Orthorhombic Cs2CdBr from first principles

This crystal was built from Cs2HgBr (Cmcm) by replacing Hg by Cd.

r2SCAN: meta-GGA DFT, gave the structure
HSE06: hybrid DFT, relaxed for itself
PBEsol: plane-wave DFT, relaxed for itself
PET-MAD-S 1.6: machine-learned potential, relaxed for itself

Computing times, on virtual CPUs of a shared AMD EPYC server
Method | k-points | One run
r2SCAN | 7×7×7 | 91 s on 2 CPUs
PBEsol | 7×7×7 | 89 s on 1 CPU
r2SCAN+SOC | 7×7×7 | 84 s on 4 CPUs
HSE06 | 6×6×6 | 68 s on 12 CPUs
PET-MAD-S 1.6 | n/a | under 1 s on 1 CPU
One run is the wall time to compute the 8-atom cell from scratch, at fixed geometry with those k-points, plus any analysis of its bands, orbitals and charges, which differs between methods.

The formation energy's elemental references include the Br2 molecule. HSE06 tends to make a metal's bands too wide and its moments too large, so a GGA is often nearer to measurement. The density of states is a broadened average over interpolated bands, and can be 20% or more from the value at the Fermi level itself.

data_Cs2CdBr
_symmetry_space_group_name_H-M 'Cmcm'
_symmetry_Int_Tables_number 63
_cell_length_a 5.289
_cell_length_b 30.387
_cell_length_c 5.234
_cell_angle_alpha 90
_cell_angle_beta 90
_cell_angle_gamma 90
loop_
_atom_site_label
_atom_site_fract_x
_atom_site_fract_y
_atom_site_fract_z
Br1 0 0.1932 0.25
Cs1 0 0.0726 0.25
Cs2 0 0.3118 0.25
Cd1 0 0.4796 0.25

Property | r2SCAN | HSE06 | PBEsol | PET-MAD-S 1.6
Formation energy (eV/atom) | −1.053 | −0.958 | −0.922 | −1.061
Volume per atom (Å³) | 52.57 | 54.78 | 49.78 | 51.45
Bulk modulus (GPa) | n/a | n/a | 8 | 8
Density of states within 0.4 eV of E_F (states/eV per atom) | 0.41 | 0.38 | 0.41 | n/a
Shear modulus (GPa) | n/a | n/a | 4 | 5
Debye temperature from elasticity (K) | n/a | n/a | 91 | 103

It has no band gap in r2SCAN. It has none in HSE06 either.

At 0 K, r2SCAN finds no imaginary vibration at the zone centre.